Relaxed structures: Ga4Se3S5

Biaxial strain was applied to Ga4Se3S5 in the (001) plane. Positive strain is tensile. Indices refer to the conventional cell of the ordered crystal (P1). The atoms and the rest of the lattice relaxed, so that the only stress is the imposed one.

Ga4Se3S5 (P1), -2.4% biaxial strain in the (001) plane, relaxed in r2SCAN (our DFT code):
12
Lattice="2.6194 -5.7804 -0.2915 -7.1513 0.0637 -0.0038 2.8963 -2.4237 -7.0351" pbc="T T T"
S -0.334 -6.56 -6.629
Ga -1.645 -4.895 -5.921
Se 1.483 -3.95 -5.757
S -0.46 -3.197 -4.982
S -3.103 -5.873 -4.359
Ga 2.768 -4.127 -3.666
Se -2.913 -2.429 -2.946
S 1.396 -5.454 -2.3
Ga -4.364 -0.724 -2.236
Se -0.551 -4.68 -1.508
S -5.849 -1.72 -0.71
Ga 2.6 -5.772 -0.34

Ga4Se3S5 (P1), -2.4% biaxial strain in the (001) plane, relaxed in PBEsol (our DFT code):
12
Lattice="2.514 -5.7477 -0.0874 -6.9993 -0.0003 0.0175 2.8377 -2.1551 -6.6178" pbc="T T T"
S -0.225 -6.362 -6.047
Ga -1.619 -4.674 -5.485
Se 1.407 -3.681 -5.417
S -0.523 -2.97 -4.469
S -3.087 -5.818 -4.058
Ga 2.68 -3.988 -3.353
Se -2.754 -2.397 -2.668
Ga -1.76 -6.422 -2.212
S 1.275 -5.32 -2.048
Se -0.672 -4.611 -1.079
S -5.753 -1.825 -0.712
Ga 2.511 -5.738 -0.141

Ga4Se3S5 (P1), -2.4% biaxial strain in the (001) plane, relaxed in LDA (CP2K):
12
Lattice="2.4682 -5.7055 -0.0198 -6.8987 -0.0119 0.0758 2.8473 -2.041 -6.4254" pbc="T T T"
S -0.126 -6.253 -5.703
Ga -1.552 -4.556 -5.269
Se 1.405 -3.531 -5.25
S -0.528 -2.839 -4.231
S -3.032 -5.751 -3.92
Ga 2.66 -3.932 -3.228
Se -2.653 -2.379 -2.462
Ga -1.734 -6.355 -2.08
S 1.255 -5.24 -1.942
Se -0.697 -4.551 -0.916
S -5.67 -1.837 -0.692
Ga -4.411 -5.717 0.004

Ga4Se3S5 (P1), -1.2% biaxial strain in the (001) plane, relaxed in r2SCAN (our DFT code):
12
Lattice="2.6523 -5.8492 -0.2371 -7.2393 0.0642 0.0061 2.9422 -2.3787 -6.898" pbc="T T T"
S -0.352 -6.567 -6.461
Ga -1.652 -4.879 -5.775
Se 1.506 -3.943 -5.647
S -0.435 -3.194 -4.847
S -3.122 -5.878 -4.239
Ga 2.799 -4.154 -3.559
Se -2.972 -2.432 -2.871
Ga -1.759 -6.55 -2.423
S 1.411 -5.508 -2.229
Se -0.533 -4.737 -1.413
S -5.909 -1.712 -0.684
Ga 2.626 -5.851 -0.271

Ga4Se3S5 (P1), -1.2% biaxial strain in the (001) plane, relaxed in PBEsol (our DFT code):
12
Lattice="2.5449 -5.8184 -0.0424 -7.0854 -0.0003 0.0113 2.8667 -2.1326 -6.4954" pbc="T T T"
S -0.256 -6.389 -5.915
Ga -1.638 -4.681 -5.372
Se 1.418 -3.694 -5.308
S -0.518 -2.985 -4.37
S -3.118 -5.837 -3.967
Ga 2.703 -4.025 -3.25
Se -2.814 -2.409 -2.619
Ga -1.778 -6.481 -2.138
S 1.289 -5.383 -1.975
Se -0.665 -4.669 -1.025
S -5.817 -1.822 -0.704
Ga 2.538 -5.818 -0.071

Ga4Se3S5 (P1), -1.2% biaxial strain in the (001) plane, relaxed in LDA (CP2K):
12
Lattice="2.4986 -5.7761 0.0142 -6.9836 -0.0126 0.0663 2.8727 -2.0312 -6.3206" pbc="T T T"
S -0.159 -6.291 -5.597
Ga -1.576 -4.577 -5.179
Se 1.416 -3.557 -5.154
S -0.527 -2.862 -4.16
S -3.065 -5.781 -3.846
Ga 2.685 -3.973 -3.138
Se -2.71 -2.396 -2.424
Ga -1.751 -6.422 -2.025
S 1.268 -5.306 -1.879
Se -0.695 -4.611 -0.882
S -5.737 -1.834 -0.689
Ga -4.47 -5.795 0.054

Ga4Se3S5 (P1), +1.2% biaxial strain in the (001) plane, relaxed in r2SCAN (our DFT code):
12
Lattice="2.7174 -5.9879 -0.1455 -7.4151 0.0649 0.0122 3.0197 -2.319 -6.6611" pbc="T T T"
S -0.41 -6.607 -6.192
Ga -1.678 -4.879 -5.531
Se 1.545 -3.957 -5.457
S -0.393 -3.224 -4.629
S -3.171 -5.899 -4.033
Ga 2.855 -4.215 -3.368
Se -3.103 -2.44 -2.766
Ga -1.794 -6.654 -2.248
S 1.445 -5.629 -2.108
Se -0.496 -4.866 -1.266
S -6.035 -1.696 -0.64
Ga -0.04 -0.02 -0.004

Ga4Se3S5 (P1), +1.2% biaxial strain in the (001) plane, relaxed in PBEsol (our DFT code):
12
Lattice="2.6067 -5.9597 0.0392 -7.2575 -0.0003 -0.013 2.9145 -2.1043 -6.2758" pbc="T T T"
Ga 2.898 -2.118 -6.258
S -0.333 -6.459 -5.706
Ga -1.688 -4.716 -5.177
Se 1.436 -3.74 -5.116
S -0.513 -3.035 -4.207
S -3.185 -5.884 -3.8
Ga 2.746 -4.099 -3.062
Se -2.948 -2.431 -2.556
Ga -1.819 -6.6 -2.008
S 1.317 -5.513 -1.844
Se -0.649 -4.798 -0.932
S -5.943 -1.811 -0.686

Ga4Se3S5 (P1), +1.2% biaxial strain in the (001) plane, relaxed in LDA (CP2K):
12
Lattice="2.5598 -5.9169 0.0921 -7.153 -0.0138 0.03 2.9091 -2.0106 -6.1075" pbc="T T T"
Ga -4.241 -2.043 -6.057
S -0.245 -6.368 -5.407
Ga -1.632 -4.621 -5.002
Se 1.428 -3.615 -4.965
S -0.528 -2.919 -4.018
S -3.138 -5.834 -3.692
Ga 2.722 -4.046 -2.952
Se -2.845 -2.419 -2.376
Ga -1.794 -6.545 -1.907
S 1.294 -5.437 -1.75
Se -0.683 -4.737 -0.808
S -5.866 -1.828 -0.682

Ga4Se3S5 (P1), +2.4% biaxial strain in the (001) plane, relaxed in r2SCAN (our DFT code):
12
Lattice="2.7491 -6.0473 -0.1168 -7.503 0.0656 0.0159 3.056 -2.3069 -6.5774" pbc="T T T"
Ga 3.009 -2.336 -6.57
S -0.446 -6.638 -6.098
Ga -1.694 -4.89 -5.445
Se 1.565 -3.979 -5.392
S -0.376 -3.247 -4.561
S -3.196 -5.91 -3.956
Ga 2.881 -4.247 -3.301
Se -3.174 -2.448 -2.726
Ga -1.813 -6.698 -2.187
S 1.464 -5.688 -2.069
Se -0.477 -4.923 -1.222
S -6.095 -1.686 -0.62

Ga4Se3S5 (P1), +2.4% biaxial strain in the (001) plane, relaxed in PBEsol (our DFT code):
12
Lattice="2.637 -6.0198 0.0827 -7.3436 0.0001 -0.0278 2.9344 -2.0867 -6.1705" pbc="T T T"
Ga 2.912 -2.108 -6.13
S -0.378 -6.48 -5.614
Ga -1.716 -4.724 -5.083
Se 1.442 -3.757 -5.021
S -0.511 -3.055 -4.126
S -3.221 -5.898 -3.717
Ga 2.764 -4.129 -2.967
Se -3.02 -2.434 -2.536
Ga -1.844 -6.646 -1.941
S 1.331 -5.571 -1.779
Se -0.637 -4.855 -0.883
S -6.005 -1.804 -0.678

Ga4Se3S5 (P1), +2.4% biaxial strain in the (001) plane, relaxed in LDA (CP2K):
12
Lattice="2.5901 -5.9765 0.1254 -7.2376 -0.0141 0.0108 2.9249 -2.0052 -6.0173" pbc="T T T"
Ga 2.92 -2.029 -5.978
S -0.293 -6.403 -5.339
Ga -1.663 -4.642 -4.926
Se 1.434 -3.647 -4.886
S -0.525 -2.951 -3.962
S -3.175 -5.855 -3.623
Ga 2.739 -4.078 -2.872
Se -2.916 -2.426 -2.367
Ga -1.818 -6.595 -1.854
S 1.305 -5.496 -1.698
Se -0.675 -4.792 -0.777
S -5.929 -1.824 -0.677

Ga4Se3S5 (P1), +2.4% biaxial strain in the (001) plane, other dimensions held, relaxed in r2SCAN (our DFT code):
12
Lattice="2.7494 -6.0605 -0.1957 -7.5031 0.0661 0.0131 3.0558 -2.3978 -6.7797" pbc="T T T"
S -0.474 -6.729 -6.339
Ga -1.699 -4.98 -5.652
Se 1.58 -4.063 -5.561
S -0.376 -3.339 -4.766
S -3.191 -5.95 -4.108
Ga 2.884 -4.29 -3.45
Se -3.195 -2.485 -2.827
Ga -1.813 -6.747 -2.33
S 1.484 -5.73 -2.18
Se -0.468 -4.969 -1.369
S -6.092 -1.673 -0.632
Ga -0.047 -0.02 -0.001

Ga4Se3S5 (P1), +2.4% biaxial strain in the (001) plane, other dimensions held, relaxed in PBEsol (our DFT code):
12
Lattice="2.6376 -6.0304 -0.0005 -7.3436 -0.0003 0.001 2.9615 -2.1668 -6.3819" pbc="T T T"
Ga 2.936 -2.18 -6.361
S -0.386 -6.559 -5.844
Ga -1.7 -4.81 -5.259
Se 1.471 -3.827 -5.209
S -0.48 -3.135 -4.319
S -3.202 -5.934 -3.84
Ga 2.781 -4.165 -3.132
Se -3.03 -2.465 -2.621
Ga -1.835 -6.693 -2.049
S 1.352 -5.607 -1.911
Se -0.606 -4.892 -1.015
S -6.002 -1.793 -0.656

Ga4Se3S5 (P1), +2.4% biaxial strain in the (001) plane, other dimensions held, relaxed in LDA (CP2K):
12
Lattice="2.5899 -5.9868 0.0558 -7.238 -0.0136 0.051 2.9605 -2.0686 -6.209" pbc="T T T"
Ga 2.952 -2.088 -6.182
S -0.289 -6.463 -5.544
Ga -1.642 -4.713 -5.067
Se 1.465 -3.702 -5.053
S -0.487 -3.011 -4.128
S -3.154 -5.887 -3.716
Ga 2.76 -4.109 -3.015
Se -2.919 -2.449 -2.442
Ga -1.809 -6.637 -1.93
S 1.324 -5.526 -1.812
Se -0.639 -4.819 -0.887
S -5.925 -1.815 -0.642
